Relaxed structures: Al2GeSe

Biaxial strain was applied to Al2GeSe in the (001) plane. Positive strain is tensile. The atoms and the rest of the lattice relaxed, so that the only stress is the imposed one.

Al2GeSe (I-42d), relaxed in LDA (GPAW):
{"group": "I-42d", "cell": {"a": 5.678, "c": 11.479}, "sites": [["Al", "8d", 0.2338, 0.75, 0.125], ["Ge", "4a", 0, 0, 0], ["Se", "4b", 0, 0, 0.5]]}

Al2GeSe (I-42d), +1% biaxial strain in the (001) plane, relaxed in r2SCAN (our DFT code):
{"group": "I-42d", "cell": {"a": 5.781, "c": 11.47}, "sites": [["Al", "8d", 0.2314, 0.75, 0.125], ["Ge", "4a", 0, 0, 0], ["Se", "4b", 0, 0, 0.5]]}

Al2GeSe (I-42d), +1% biaxial strain in the (001) plane, relaxed in PBEsol (our DFT code):
{"group": "I-42d", "cell": {"a": 5.775, "c": 11.446}, "sites": [["Al", "8d", 0.2331, 0.75, 0.125], ["Ge", "4a", 0, 0, 0], ["Se", "4b", 0, 0, 0.5]]}

Al2GeSe (I-42d), +1% biaxial strain in the (001) plane, relaxed in LDA (GPAW):
{"group": "I-42d", "cell": {"a": 5.735, "c": 11.362}, "sites": [["Al", "8d", 0.2337, 0.75, 0.125], ["Ge", "4a", 0, 0, 0], ["Se", "4b", 0, 0, 0.5]]}

Al2GeSe (I-42d), +2% biaxial strain in the (001) plane, relaxed in r2SCAN (our DFT code):
{"group": "I-42d", "cell": {"a": 5.838, "c": 11.361}, "sites": [["Al", "8d", 0.2312, 0.75, 0.125], ["Ge", "4a", 0, 0, 0], ["Se", "4b", 0, 0, 0.5]]}

Al2GeSe (I-42d), +2% biaxial strain in the (001) plane, relaxed in PBEsol (our DFT code):
{"group": "I-42d", "cell": {"a": 5.832, "c": 11.327}, "sites": [["Al", "8d", 0.233, 0.75, 0.125], ["Ge", "4a", 0, 0, 0], ["Se", "4b", 0, 0, 0.5]]}

Al2GeSe (I-42d), +2% biaxial strain in the (001) plane, relaxed in LDA (GPAW):
{"group": "I-42d", "cell": {"a": 5.792, "c": 11.242}, "sites": [["Al", "8d", 0.2336, 0.75, 0.125], ["Ge", "4a", 0, 0, 0], ["Se", "4b", 0, 0, 0.5]]}

Al2GeSe (I-42d), +3% biaxial strain in the (001) plane, relaxed in r2SCAN (our DFT code):
{"group": "I-42d", "cell": {"a": 5.895, "c": 11.249}, "sites": [["Al", "8d", 0.231, 0.75, 0.125], ["Ge", "4a", 0, 0, 0], ["Se", "4b", 0, 0, 0.5]]}

Al2GeSe (I-42d), +3% biaxial strain in the (001) plane, relaxed in PBEsol (our DFT code):
{"group": "I-42d", "cell": {"a": 5.889, "c": 11.204}, "sites": [["Al", "8d", 0.2329, 0.75, 0.125], ["Ge", "4a", 0, 0, 0], ["Se", "4b", 0, 0, 0.5]]}

Al2GeSe (I-42d), +3% biaxial strain in the (001) plane, relaxed in LDA (GPAW):
{"group": "I-42d", "cell": {"a": 5.848, "c": 11.119}, "sites": [["Al", "8d", 0.2335, 0.75, 0.125], ["Ge", "4a", 0, 0, 0], ["Se", "4b", 0, 0, 0.5]]}

Al2GeSe (I-42d), +3% biaxial strain in the (001) plane, other dimensions held, relaxed in r2SCAN (our DFT code):
{"group": "I-42d", "cell": {"a": 5.895, "c": 11.577}, "sites": [["Al", "8d", 0.23, 0.75, 0.125], ["Ge", "4a", 0, 0, 0], ["Se", "4b", 0, 0, 0.5]]}

Al2GeSe (I-42d), +3% biaxial strain in the (001) plane, other dimensions held, relaxed in PBEsol (our DFT code):
{"group": "I-42d", "cell": {"a": 5.889, "c": 11.562}, "sites": [["Al", "8d", 0.2319, 0.75, 0.125], ["Ge", "4a", 0, 0, 0], ["Se", "4b", 0, 0, 0.5]]}

Al2GeSe (I-42d), +3% biaxial strain in the (001) plane, other dimensions held, relaxed in LDA (GPAW):
{"group": "I-42d", "cell": {"a": 5.848, "c": 11.479}, "sites": [["Al", "8d", 0.2324, 0.75, 0.125], ["Ge", "4a", 0, 0, 0], ["Se", "4b", 0, 0, 0.5]]}
